Relaxed structures from a DFT study of Sn on Dy's site in Dy2O3 (Ia-3)

They can include metastable forms and reference structures, such as a clean host or a free molecule. Learned potentials proposed many of the starting structures, and made any amorphous part.

A periodic cell (Dy31O48Sn, charge +1), relaxed in r2SCAN:
80
Lattice="0 0 -10.5989 0 10.5989 0 10.5989 0 0" pbc="T T T"
Dy 7.952 2.286 -10.585
Dy 2.649 2.987 -10.571
O 9.198 9.291 -9.695
O 3.824 1.378 -9.555
O 6.812 3.921 -9.56
O 1.494 6.705 -9.559
O 9.689 1.399 -9.294
O 1.045 3.825 -9.223
O 6.347 6.81 -9.239
O 4.21 9.104 -9.234
O 1.306 9.691 -9.202
O 6.705 1.041 -9.107
O 3.924 4.252 -9.102
O 9.23 6.388 -9.107
Dy 5.312 2.655 -8.29
Dy 0.016 7.954 -8.316
Dy 2.987 0.03 -7.951
Dy 7.61 5.312 -7.952
Dy 8.313 10.581 -7.956
Dy 2.311 5.314 -7.946
Dy 0.029 2.648 -7.614
Dy 5.285 7.949 -7.614
O 1.377 1.044 -6.776
O 9.236 4.25 -6.813
O 3.92 6.352 -6.789
O 6.676 9.557 -6.816
O 4.251 1.499 -6.675
O 6.351 3.81 -6.679
O 1.04 6.813 -6.68
O 9.555 9.102 -6.707
O 9.103 1.367 -6.39
O 6.787 6.676 -6.355
O 3.787 9.237 -6.351
O 1.497 3.925 -6.35
Dy 5.298 -0.001 -5.302
Dy 10.597 0 -5.302
Dy 2.654 2.311 -5.288
Dy 7.949 2.987 -5.314
Dy 5.298 5.299 -5.302
Dy 10.597 5.3 -5.302
Dy 2.648 7.612 -5.289
Dy 7.942 8.286 -5.315
O 6.807 1.362 -4.254
O 9.099 6.673 -4.254
O 3.81 3.922 -4.249
O 1.493 9.232 -4.213
O 1.041 1.495 -3.896
O 9.557 3.786 -3.923
O 4.245 6.788 -3.925
O 6.346 9.099 -3.929
O 3.921 1.042 -3.788
O 6.675 4.246 -3.814
O 1.361 6.347 -3.792
O 9.219 9.553 -3.826
Dy 5.312 2.649 -2.988
Dy 10.569 7.948 -2.991
Dy 2.987 5.287 -2.651
Dy 8.284 5.285 -2.658
Dy 7.608 10.57 -2.653
Dy 2.284 0.018 -2.647
Dy 10.58 2.644 -2.287
Dy 5.285 7.943 -2.314
O 1.366 4.21 -1.497
O 6.671 6.346 -1.502
O 3.893 9.556 -1.498
O 9.29 0.906 -1.401
O 6.386 1.494 -1.369
O 4.249 3.789 -1.364
O 9.551 6.774 -1.381
O 0.906 9.2 -1.31
O 9.103 3.894 -1.044
O 3.785 6.677 -1.043
O 6.773 9.22 -1.049
O 1.399 1.307 -0.909
Sn -0.001 0 -0.002
Dy 5.298 0 -0.003
Dy 5.299 5.298 -0.003
Dy 10.597 5.299 -0.003
Dy 7.947 7.609 -0.032
Dy 2.644 8.314 -0.02

A periodic cell (Dy31O48Sn, charge -1), relaxed in r2SCAN:
80
Lattice="0 0 -10.5989 0 10.5989 0 10.5989 0 0" pbc="T T T"
Sn 0.019 0.024 -10.578
Dy 5.302 0.006 -10.595
Dy 0.003 5.302 -10.593
Dy 5.305 5.309 -10.592
Dy 7.956 7.614 -10.58
Dy 2.656 8.277 -10.571
O 6.784 3.936 -9.552
O 1.502 6.642 -9.555
O 3.793 1.376 -9.549
O 9.021 9.18 -9.44
O 1.05 3.793 -9.223
O 6.348 6.791 -9.215
O 4.302 9.11 -9.217
O 6.642 1.045 -9.096
O 9.415 1.622 -9.143
O 3.936 4.265 -9.095
O 9.223 6.314 -9.1
O 1.458 9.412 -8.973
Dy 5.296 2.649 -8.289
Dy 10.585 7.947 -8.264
Dy 8.277 0.028 -7.941
Dy 2.309 5.297 -7.95
Dy 7.61 5.291 -7.947
Dy 3.002 10.589 -7.941
Dy 10.589 2.658 -7.597
Dy 5.319 7.959 -7.599
O 1.376 1.051 -6.806
O 9.227 4.267 -6.774
O 3.937 6.346 -6.798
O 6.676 9.563 -6.776
O 4.265 1.504 -6.663
O 6.345 3.802 -6.662
O 1.047 6.784 -6.663
O 9.559 9.105 -6.64
O 9.11 1.382 -6.297
O 1.504 3.936 -6.334
O 6.808 6.672 -6.335
O 3.825 9.227 -6.331
Dy 0.006 0.003 -5.297
Dy 5.308 0.007 -5.294
Dy 2.649 2.309 -5.302
Dy 7.958 3 -5.281
Dy 0.006 5.305 -5.291
Dy 5.304 5.304 -5.295
Dy 2.652 7.611 -5.308
Dy 7.96 8.3 -5.287
O 6.791 1.384 -4.25
O 3.801 3.937 -4.253
O 9.107 6.675 -4.252
O 1.499 9.224 -4.286
O 1.044 1.502 -3.957
O 9.562 3.823 -3.923
O 4.264 6.808 -3.927
O 6.348 9.108 -3.923
O 3.936 1.047 -3.815
O 6.672 4.264 -3.791
O 1.384 6.349 -3.809
O 9.233 9.557 -3.785
Dy 5.291 2.653 -2.988
Dy 0.019 7.956 -2.986
Dy 2.334 10.586 -2.652
Dy 7.613 0.019 -2.643
Dy 2.999 5.319 -2.641
Dy 8.3 5.312 -2.639
Dy 0.028 2.658 -2.322
Dy 5.312 7.961 -2.299
O 9.181 1.157 -1.576
O 1.381 4.302 -1.49
O 6.675 6.348 -1.491
O 3.958 9.56 -1.493
O 6.315 1.5 -1.375
O 4.267 3.825 -1.372
O 9.557 6.814 -1.366
O 1.159 9.021 -1.42
O 1.622 1.457 -1.185
O 9.105 3.958 -1.04
O 3.823 6.676 -1.036
O 6.814 9.234 -1.042
Dy 7.947 2.335 -0.013
Dy 2.657 3.002 -0.01

A periodic cell (Dy31O48Sn, atomic moments summing to 0.8 μB), relaxed in r2SCAN:
80
Lattice="0 0 -10.5989 0 10.5989 0 10.5989 0 0" pbc="T T T"
Dy 2.649 2.992 -10.593
O 3.807 1.374 -9.554
O 6.795 3.926 -9.559
O 1.495 6.675 -9.558
O 9.101 9.232 -9.564
O 9.56 1.496 -9.234
O 1.046 3.808 -9.227
O 6.343 6.796 -9.232
O 4.25 9.105 -9.228
O 6.674 1.043 -9.105
O 3.928 4.255 -9.101
O 9.225 6.347 -9.107
O 1.365 9.561 -9.105
Dy 5.302 2.65 -8.294
Dy 10.597 7.949 -8.296
Dy 2.991 0.008 -7.951
Dy 8.293 0 -7.952
Dy 2.306 5.303 -7.951
Dy 7.607 5.299 -7.953
Dy 0.007 2.65 -7.609
Dy 5.298 7.95 -7.611
O 1.373 1.047 -6.793
O 9.228 4.254 -6.798
O 3.926 6.346 -6.797
O 6.671 9.556 -6.799
O 4.255 1.5 -6.672
O 6.345 3.803 -6.674
O 1.041 6.796 -6.675
O 9.554 9.102 -6.678
O 9.104 1.373 -6.35
O 1.499 3.929 -6.345
O 6.794 6.672 -6.348
O 3.802 9.229 -6.347
Dy 5.298 0 -5.302
Dy 10.598 0 -5.302
Dy 2.649 2.307 -5.298
Dy 7.949 2.99 -5.302
Dy 5.298 5.299 -5.302
Dy 10.598 5.299 -5.302
Dy 2.647 7.608 -5.302
Dy 7.948 8.291 -5.306
O 6.795 1.369 -4.257
O 3.803 3.926 -4.255
O 9.098 6.669 -4.258
O 1.493 9.226 -4.254
O 1.042 1.496 -3.926
O 9.555 3.802 -3.929
O 4.252 6.794 -3.929
O 6.342 9.099 -3.932
O 3.925 1.042 -3.805
O 6.671 4.253 -3.807
O 1.368 6.344 -3.805
O 9.223 9.552 -3.811
Dy 5.298 2.648 -2.993
Dy 10.589 7.948 -2.995
Dy 2.304 0 -2.652
Dy 2.989 5.298 -2.651
Dy 8.29 5.295 -2.652
Dy 7.605 10.59 -2.653
Dy -0.001 2.649 -2.307
Dy 5.294 7.949 -2.31
O 9.231 1.038 -1.499
O 1.372 4.251 -1.496
O 6.668 6.343 -1.502
O 3.922 9.555 -1.499
O 6.346 1.494 -1.375
O 4.253 3.803 -1.372
O 9.551 6.79 -1.377
O 1.036 9.102 -1.369
O 1.495 1.367 -1.04
O 9.101 3.923 -1.046
O 3.801 6.672 -1.045
O 6.789 9.224 -1.049
Dy 5.298 0 -0.003
Sn 10.597 0 -0.003
Dy 7.948 2.305 -0.003
Dy 5.298 5.299 -0.002
Dy 10.597 5.299 -0.003
Dy 7.947 7.606 -0.011
Dy 2.648 8.294 -0.002

A periodic cell (Dy31O48Sn, charge +1), relaxed in r2SCAN:
80
Lattice="0 0 -10.5989 0 10.5989 0 10.5989 0 0" pbc="T T T"
Dy 0.018 0.034 -10.592
Dy 7.955 7.62 -10.595
Dy 2.665 8.305 -10.596
O 6.788 3.932 -9.552
O 9.148 9.238 -9.553
O 3.671 1.312 -9.456
O 1.496 6.702 -9.549
O 9.549 1.504 -9.226
O 1.036 3.819 -9.231
O 6.317 6.823 -9.231
O 4.212 9.212 -9.15
O 6.66 1.052 -9.109
O 3.923 4.24 -9.108
O 9.222 6.363 -9.09
O 1.475 9.639 -9.014
Dy 5.298 2.655 -8.293
Dy 0.012 7.953 -8.28
Sn 3.001 0 -7.953
Dy 8.293 -0.001 -7.951
Dy 2.306 5.3 -7.953
Dy 7.608 5.3 -7.951
Dy 0.013 2.646 -7.623
Dy 5.298 7.943 -7.61
O 1.476 0.961 -6.888
O 4.212 1.386 -6.753
O 9.222 4.237 -6.813
O 3.923 6.357 -6.794
O 6.66 9.545 -6.796
O 6.318 3.774 -6.672
O 1.037 6.782 -6.672
O 9.55 9.097 -6.676
O 1.496 3.899 -6.355
O 6.788 6.667 -6.351
O 3.669 9.287 -6.449
O 9.148 1.362 -6.349
Dy 2.664 2.296 -5.309
Dy 7.957 2.98 -5.306
Dy 5.298 5.302 -5.296
Dy 10.593 5.287 -5.301
Dy 2.624 7.603 -5.304
Dy 7.954 8.279 -5.301
Dy 0.017 10.566 -5.309
Dy 5.307 10.582 -5.297
O 6.783 1.355 -4.279
O 3.802 3.917 -4.266
O 9.11 6.67 -4.252
O 1.501 9.218 -4.235
O 1.054 1.497 -3.971
O 9.548 3.797 -3.935
O 4.247 6.807 -3.935
O 6.339 9.1 -3.932
O 3.933 1.039 -3.824
O 6.672 4.248 -3.812
O 1.372 6.338 -3.812
O 9.237 9.558 -3.813
Dy 5.3 2.653 -2.996
Dy 0.003 7.944 -2.979
Dy 2.315 0 -2.652
Dy 7.614 0.001 -2.652
Dy 2.993 5.3 -2.651
Dy 8.286 5.299 -2.652
Dy 0.001 2.655 -2.324
Dy 5.299 7.946 -2.308
O 9.237 1.04 -1.489
O 1.372 4.259 -1.494
O 6.672 6.352 -1.493
O 3.933 9.561 -1.481
O 6.338 1.499 -1.373
O 4.247 3.792 -1.369
O 9.546 6.802 -1.369
O 1.054 9.102 -1.332
O 1.501 1.382 -1.069
O 9.11 3.929 -1.05
O 3.802 6.683 -1.037
O 6.784 9.244 -1.027
Dy 5.307 0.017 -0.008
Dy 7.953 2.319 -0.004
Dy 2.624 2.997 0.001
Dy 5.298 5.296 -0.008
Dy 10.594 5.313 -0.003

A periodic cell (Dy31O48Sn, charge -1), relaxed in r2SCAN:
80
Lattice="0 0 -10.5989 0 10.5989 0 10.5989 0 0" pbc="T T T"
Dy 7.944 2.295 -10.594
Dy 0 5.289 -10.598
Dy 5.297 5.302 -10.587
Dy 7.941 7.595 -10.596
Dy 5.3 10.575 -10.584
O 3.903 1.442 -9.691
O 6.798 3.918 -9.556
O 1.497 6.644 -9.559
O 9.077 9.214 -9.552
O 4.336 8.97 -9.314
O 9.562 1.489 -9.228
O 1.041 3.796 -9.224
O 6.366 6.77 -9.213
O 1.305 9.476 -9.174
O 6.688 1.031 -9.097
O 3.924 4.265 -9.098
O 9.23 6.327 -9.108
Dy 5.295 2.63 -8.301
Dy 10.588 7.931 -8.289
Sn 2.93 10.592 -7.954
Dy 2.307 5.294 -7.946
Dy 7.601 5.295 -7.944
Dy 8.297 10.595 -7.946
Dy 10.587 2.661 -7.6
Dy 5.294 7.959 -7.588
O 9.232 4.264 -6.784
O 3.924 6.323 -6.791
O 6.689 9.558 -6.795
O 1.302 1.115 -6.717
O 6.367 3.823 -6.677
O 1.042 6.794 -6.668
O 9.561 9.1 -6.664
O 4.343 1.626 -6.571
O 9.075 1.375 -6.341
O 1.499 3.944 -6.334
O 6.8 6.67 -6.333
O 3.916 9.132 -6.185
Dy 5.301 0.017 -5.308
Dy 10.589 0.01 -5.283
Dy 2.653 2.312 -5.293
Dy 7.94 2.994 -5.297
Dy 0.002 5.299 -5.294
Dy 5.296 5.286 -5.302
Dy 2.663 7.595 -5.287
Dy 7.944 8.294 -5.295
O 9.096 6.667 -4.253
O 1.486 9.222 -4.26
O 6.813 1.381 -4.231
O 3.802 3.93 -4.24
O 1.039 1.488 -3.893
O 9.553 3.801 -3.921
O 4.261 6.773 -3.915
O 6.356 9.103 -3.92
O 3.926 1.043 -3.782
O 6.67 4.254 -3.797
O 1.363 6.335 -3.784
O 9.222 9.549 -3.794
Dy 5.3 2.64 -2.982
Dy 10.596 7.948 -2.994
Dy 2.993 5.292 -2.646
Dy 8.29 5.296 -2.646
Dy 2.305 10.594 -2.646
Dy 7.604 10.592 -2.646
Dy 10.597 2.641 -2.298
Dy 5.301 7.947 -2.312
O 9.221 1.042 -1.5
O 1.366 4.251 -1.502
O 6.669 6.333 -1.494
O 3.925 9.542 -1.51
O 6.356 1.486 -1.372
O 4.261 3.813 -1.374
O 9.554 6.788 -1.37
O 1.04 9.1 -1.399
O 3.803 6.658 -1.052
O 6.812 9.207 -1.059
O 1.484 1.366 -1.031
O 9.095 3.921 -1.041
Dy 2.659 2.994 -0.006
Dy 2.652 8.275 -0.002
Dy 10.588 10.579 -0.011

A periodic cell (Dy31O48Sn, atomic moments summing to 0.9 μB), relaxed in r2SCAN:
80
Lattice="0 0 -10.5989 0 10.5989 0 10.5989 0 0" pbc="T T T"
Dy 5.301 10.598 -10.597
O 3.794 1.375 -9.574
O 6.795 3.93 -9.559
O 1.495 6.675 -9.556
O 9.11 9.229 -9.557
O 9.553 1.5 -9.229
O 1.038 3.808 -9.231
O 6.341 6.798 -9.226
O 4.266 9.092 -9.233
O 6.673 1.046 -9.106
O 3.924 4.256 -9.106
O 9.225 6.347 -9.102
O 1.38 9.561 -9.1
Dy 5.298 2.648 -8.299
Dy 0 7.946 -8.288
Sn 2.982 0.001 -7.952
Dy 8.293 0 -7.951
Dy 2.305 5.299 -7.951
Dy 7.604 5.299 -7.952
Dy 0 2.653 -7.615
Dy 5.298 7.952 -7.604
O 1.381 1.036 -6.802
O 9.225 4.253 -6.801
O 3.924 6.344 -6.797
O 6.673 9.553 -6.797
O 4.267 1.509 -6.669
O 6.341 3.802 -6.678
O 1.038 6.79 -6.672
O 9.552 9.099 -6.673
O 9.111 1.37 -6.346
O 1.495 3.923 -6.347
O 6.795 6.67 -6.344
O 3.793 9.226 -6.33
Dy 5.301 0.003 -5.306
Dy 2.652 2.305 -5.3
Dy 7.947 2.989 -5.305
Dy 5.296 5.298 -5.303
Dy 10.596 5.296 -5.301
Dy 2.641 7.603 -5.299
Dy 7.947 8.29 -5.301
Dy 0.001 10.587 -5.3
O 6.797 1.372 -4.257
O 3.8 3.927 -4.257
O 9.101 6.67 -4.256
O 1.492 9.222 -4.249
O 1.042 1.494 -3.935
O 9.549 3.801 -3.931
O 4.252 6.794 -3.929
O 6.345 9.102 -3.929
O 3.927 1.044 -3.806
O 6.67 4.253 -3.807
O 1.367 6.341 -3.804
O 9.227 9.554 -3.805
Dy 5.298 2.649 -2.993
Dy 10.597 7.948 -2.991
Dy 2.308 0 -2.652
Dy 7.605 0 -2.652
Dy 2.99 5.299 -2.652
Dy 8.287 5.3 -2.652
Dy 10.597 2.651 -2.313
Dy 5.298 7.95 -2.311
O 9.227 1.046 -1.5
O 1.367 4.258 -1.5
O 6.67 6.345 -1.497
O 3.927 9.555 -1.498
O 6.346 1.497 -1.376
O 4.252 3.805 -1.375
O 9.55 6.797 -1.373
O 1.042 9.105 -1.369
O 1.492 1.377 -1.054
O 9.101 3.928 -1.049
O 3.8 6.672 -1.048
O 6.797 9.227 -1.047
Dy 0.002 0.012 -0.004
Dy 7.948 2.309 -0.003
Dy 2.641 2.996 -0.005
Dy 5.296 5.301 -0.001
Dy 10.595 5.303 -0.003
Dy 7.948 7.61 0
Dy 2.651 8.293 -0.003

A periodic cell (Dy63O96Sn, charge +1), relaxed in r2SCAN:
160
Lattice="-10.5989 -10.5989 0 -10.5989 0 -10.5989 0 -10.5989 -10.5989" pbc="T T T"
O -11.999 -11.906 -20.289
O -14.846 -14.392 -19.832
O -17.274 -16.945 -19.7
Dy -12.885 -10.615 -18.552
Dy -13.585 -15.891 -18.55
Dy -15.903 -13.249 -18.206
Dy -10.57 -7.95 -18.208
O -17.274 -14.85 -17.39
O -14.518 -11.642 -17.407
O -9.222 -9.556 -17.383
O -16.945 -19.7 -17.274
O -14.851 -17.39 -17.274
O -11.647 -12.1 -17.303
O -12.1 -9.23 -16.99
O -19.7 -17.275 -16.945
O -14.405 -14.526 -16.949
Dy -13.249 -18.206 -15.903
Dy -15.897 -15.898 -15.897
Dy -18.55 -13.586 -15.891
Dy -13.252 -12.912 -15.902
Dy -10.598 -10.6 -15.897
Dy -7.946 -8.292 -15.887
Dy -10.597 -5.3 -15.898
O -17.39 -17.274 -14.85
O -12.098 -14.532 -14.855
O -9.111 -11.972 -14.856
O -14.398 -9.231 -14.855
O -14.391 -19.832 -14.846
O -11.641 -17.408 -14.518
O -16.948 -14.406 -14.526
O -14.855 -12.099 -14.531
O -9.56 -9.107 -14.527
O -11.643 -6.799 -14.53
O -14.526 -16.949 -14.406
O -9.23 -14.856 -14.398
O -19.832 -14.846 -14.391
O -11.973 -11.646 -14.416
O -6.668 -9.555 -14.399
Dy -15.891 -18.55 -13.585
Dy -10.602 -13.25 -13.589
Dy -12.911 -15.902 -13.252
Dy -13.588 -10.603 -13.25
Dy -12.905 -5.31 -13.251
Dy -18.206 -15.903 -13.249
Dy -8.294 -10.599 -13.247
Dy -2.989 -10.628 -13.247
Dy -10.615 -18.552 -12.885
Dy -15.902 -13.253 -12.912
Dy -5.309 -13.251 -12.905
Dy -10.598 -7.95 -12.903
O -9.23 -16.99 -12.099
O -14.531 -14.856 -12.099
O -17.303 -11.648 -12.1
O -6.671 -11.637 -12.091
O -11.972 -9.555 -12.095
O -9.226 -6.341 -12.087
O -11.906 -20.289 -11.999
O -11.646 -14.416 -11.973
O -9.555 -12.096 -11.972
O -14.856 -9.111 -11.971
O -4.207 -9.098 -11.967
O -6.341 -6.799 -11.966
O -11.642 -3.815 -11.975
O -20.289 -11.999 -11.906
O -12.099 -17.303 -11.648
O -17.407 -14.518 -11.641
O -6.798 -14.53 -11.642
O -14.416 -11.973 -11.646
O -3.815 -11.976 -11.642
O -9.101 -9.225 -11.642
O -12.091 -6.671 -11.637
Dy -7.95 -18.208 -10.57
Dy -10.6 -15.897 -10.598
Dy -13.25 -13.589 -10.602
Dy -18.552 -12.886 -10.615
Dy -7.95 -12.904 -10.598
Dy -15.897 -10.598 -10.6
Dy -10.598 -10.598 -10.598
Dy -5.301 -10.599 -10.598
Dy -13.247 -8.294 -10.599
Dy -2.645 -8.312 -10.582
Dy -7.947 -7.608 -10.595
Dy -10.598 -5.301 -10.599
Dy -5.299 -5.299 -10.598
Dy -13.247 -2.99 -10.627
O -9.107 -14.527 -9.56
O -12.096 -11.972 -9.555
O -17.383 -9.222 -9.555
O -6.781 -9.224 -9.551
O -14.399 -6.668 -9.554
O -3.79 -6.679 -9.556
O -9.098 -3.895 -9.55
O -0.908 -9.198 -9.292
O -9.555 -17.383 -9.222
O -14.855 -14.398 -9.23
O -16.99 -12.1 -9.23
O -6.341 -12.087 -9.226
O -11.642 -9.101 -9.225
O -9.551 -6.782 -9.224
O -9.292 -0.909 -9.198
O -11.971 -14.856 -9.111
O -9.225 -11.643 -9.101
O -14.527 -9.561 -9.107
O -3.895 -9.55 -9.098
O -6.666 -6.342 -9.098
O -11.967 -4.207 -9.098
Dy -10.598 -13.247 -8.294
Dy -15.887 -7.947 -8.292
Dy -5.295 -7.945 -8.285
Dy -10.582 -2.646 -8.312
Dy -8.292 -15.888 -7.947
Dy -18.208 -10.57 -7.95
Dy -12.904 -10.598 -7.95
Dy -7.608 -10.595 -7.947
Dy -8.285 -5.295 -7.945
Dy -2.991 -5.295 -7.948
Dy -10.595 -7.947 -7.608
Dy -5.307 -2.647 -7.612
O -14.53 -11.643 -6.798
O -9.224 -9.551 -6.782
O -1.365 -6.351 -6.806
O -11.966 -6.341 -6.799
O -6.672 -4.249 -6.792
O -9.554 -14.399 -6.667
O -11.637 -12.091 -6.67
O -6.341 -9.099 -6.666
O -4.248 -6.792 -6.672
O -9.556 -3.79 -6.679
O -6.806 -1.366 -6.351
O -6.798 -11.967 -6.341
O -12.087 -9.226 -6.341
O -9.098 -6.666 -6.342
O -3.808 -3.923 -6.347
Dy -13.251 -12.906 -5.31
Dy -10.599 -10.598 -5.301
Dy -5.298 -10.599 -5.299
Dy -7.945 -8.286 -5.295
Dy -2.647 -7.612 -5.307
Dy -10.598 -5.3 -5.298
Dy -5.3 -5.3 -5.3
Dy -7.948 -2.991 -5.294
Dy -5.299 0 -5.298
O -1.497 -3.923 -4.253
O -9.098 -11.968 -4.207
O -6.792 -6.672 -4.248
O -9.55 -9.098 -3.895
O -6.347 -3.808 -3.923
O -4.252 -1.497 -3.923
O -11.975 -11.642 -3.814
O -6.679 -9.556 -3.79
O -3.923 -6.347 -3.808
Dy -10.627 -13.247 -2.989
Dy -5.294 -7.948 -2.991
Dy -8.312 -10.582 -2.645
Dy -7.611 -5.307 -2.647
O -3.923 -4.253 -1.497
O -6.351 -6.806 -1.365
O -9.198 -9.292 -0.908
Dy -5.299 -5.299 0.001
Sn 0 0 0

A periodic cell (Dy63O96Sn, charge -1), relaxed in r2SCAN:
160
Lattice="-10.5989 -10.5989 0 -10.5989 0 -10.5989 0 -10.5989 -10.5989" pbc="T T T"
Sn -21.179 -21.176 -21.178
O -12.18 -12.025 -20.042
O -14.856 -14.407 -19.824
O -17.261 -16.935 -19.697
Dy -13.594 -15.902 -18.548
Dy -12.923 -10.578 -18.543
Dy -15.891 -13.246 -18.206
Dy -10.611 -7.945 -18.201
O -17.264 -14.853 -17.395
O -14.53 -11.642 -17.382
O -9.223 -9.548 -17.398
O -16.934 -19.696 -17.261
O -14.852 -17.395 -17.265
O -11.637 -12.093 -17.243
O -19.696 -17.262 -16.935
O -14.397 -14.524 -16.939
O -12.083 -9.224 -16.897
Dy -13.246 -18.206 -15.891
Dy -15.896 -15.897 -15.897
Dy -18.547 -13.594 -15.901
Dy -13.243 -12.9 -15.895
Dy -10.593 -10.601 -15.901
Dy -7.947 -8.288 -15.901
O -14.406 -19.824 -14.856
O -17.395 -17.265 -14.852
O -12.092 -14.523 -14.852
O -9.092 -11.974 -14.85
O -14.407 -9.223 -14.853
O -11.642 -17.383 -14.53
O -16.939 -14.398 -14.523
O -14.852 -12.093 -14.522
O -9.546 -9.101 -14.524
O -11.645 -6.795 -14.524
O -14.523 -16.939 -14.398
O -19.824 -14.856 -14.406
O -9.223 -14.853 -14.407
O -11.968 -11.641 -14.389
O -6.673 -9.554 -14.402
Dy -15.901 -18.548 -13.594
Dy -10.595 -13.249 -13.594
Dy -12.911 -5.296 -13.25
Dy -18.206 -15.891 -13.246
Dy -12.9 -15.895 -13.243
Dy -13.593 -10.595 -13.249
Dy -8.289 -10.601 -13.249
Dy -2.99 -10.59 -13.247
Dy -10.578 -18.543 -12.923
Dy -5.295 -13.25 -12.911
Dy -15.895 -13.243 -12.899
Dy -10.6 -7.952 -12.911
O -12.024 -20.043 -12.178
O -9.224 -16.897 -12.083
O -14.522 -14.852 -12.092
O -6.676 -11.654 -12.101
O -17.243 -11.636 -12.093
O -11.971 -9.555 -12.095
O -9.227 -6.351 -12.107
O -11.641 -14.39 -11.968
O -20.041 -12.18 -12.026
O -9.555 -12.096 -11.972
O -14.85 -9.093 -11.973
O -4.294 -9.117 -11.977
O -6.345 -6.793 -11.975
O -11.649 -3.802 -11.975
O -12.101 -6.677 -11.654
O -12.093 -17.243 -11.637
O -17.383 -14.53 -11.641
O -6.794 -14.524 -11.645
O -14.389 -11.968 -11.641
O -3.801 -11.974 -11.649
O -9.106 -9.23 -11.646
Dy -7.944 -18.201 -10.611
Dy -10.601 -15.901 -10.593
Dy -13.249 -13.594 -10.595
Dy -18.544 -12.923 -10.577
Dy -7.951 -12.911 -10.6
Dy -15.901 -10.593 -10.601
Dy -10.601 -10.601 -10.601
Dy -5.301 -10.605 -10.601
Dy -13.249 -8.29 -10.6
Dy -2.661 -8.273 -10.615
Dy -7.952 -7.608 -10.606
Dy -10.601 -5.302 -10.605
Dy -5.303 -5.299 -10.598
Dy -13.247 -2.991 -10.589
O -12.095 -11.972 -9.555
O -6.812 -9.232 -9.56
O -14.402 -6.673 -9.554
O -3.822 -6.668 -9.558
O -9.107 -3.966 -9.568
O -9.1 -14.525 -9.546
O -17.398 -9.223 -9.548
O -9.548 -17.398 -9.223
O -14.853 -14.407 -9.223
O -16.896 -12.083 -9.224
O -6.35 -12.107 -9.228
O -11.645 -9.106 -9.23
O -9.56 -6.813 -9.232
O -11.973 -14.85 -9.093
O -9.23 -11.646 -9.106
O -3.965 -9.568 -9.106
O -14.524 -9.546 -9.1
O -1.197 -8.979 -9.142
O -6.679 -6.35 -9.107
O -11.977 -4.295 -9.117
O -9.14 -1.2 -8.976
Dy -10.6 -13.249 -8.289
Dy -5.306 -7.957 -8.299
Dy -15.902 -7.947 -8.288
Dy -10.616 -2.661 -8.272
Dy -12.911 -10.6 -7.952
Dy -7.607 -10.605 -7.952
Dy -8.299 -5.306 -7.958
Dy -2.994 -5.31 -7.952
Dy -8.288 -15.902 -7.947
Dy -18.201 -10.611 -7.944
Dy -10.605 -7.953 -7.607
Dy -5.296 -2.651 -7.604
O -14.524 -11.646 -6.794
O -9.232 -9.56 -6.813
O -11.975 -6.346 -6.793
O -1.374 -6.336 -6.784
O -6.675 -4.261 -6.803
O -9.553 -14.402 -6.673
O -11.654 -12.101 -6.676
O -6.35 -9.107 -6.679
O -4.261 -6.803 -6.675
O -9.558 -3.823 -6.668
O -12.107 -9.228 -6.35
O -6.793 -11.975 -6.346
O -9.107 -6.68 -6.35
O -3.802 -3.935 -6.345
O -6.783 -1.375 -6.336
Dy -13.25 -12.911 -5.296
Dy -10.605 -10.601 -5.302
Dy -5.299 -10.599 -5.303
Dy -7.957 -8.299 -5.305
Dy -2.651 -7.604 -5.296
Dy -10.598 -5.303 -5.299
Dy -5.302 -5.302 -5.302
Dy 0 -5.298 -5.297
Dy -7.952 -2.994 -5.311
Dy -5.296 0 -5.297
O -9.116 -11.977 -4.295
O -6.803 -6.675 -4.261
O -1.5 -3.933 -4.258
O -9.568 -9.106 -3.966
O -6.345 -3.802 -3.935
O -4.258 -1.5 -3.932
O -11.974 -11.649 -3.801
O -6.668 -9.558 -3.822
O -3.935 -6.345 -3.803
Dy -10.589 -13.247 -2.991
Dy -5.31 -7.953 -2.993
Dy -8.273 -10.616 -2.66
Dy -7.604 -5.296 -2.651
O -3.932 -4.258 -1.5
O -6.336 -6.784 -1.375
O -8.978 -9.141 -1.198
Dy -5.297 -5.297 0
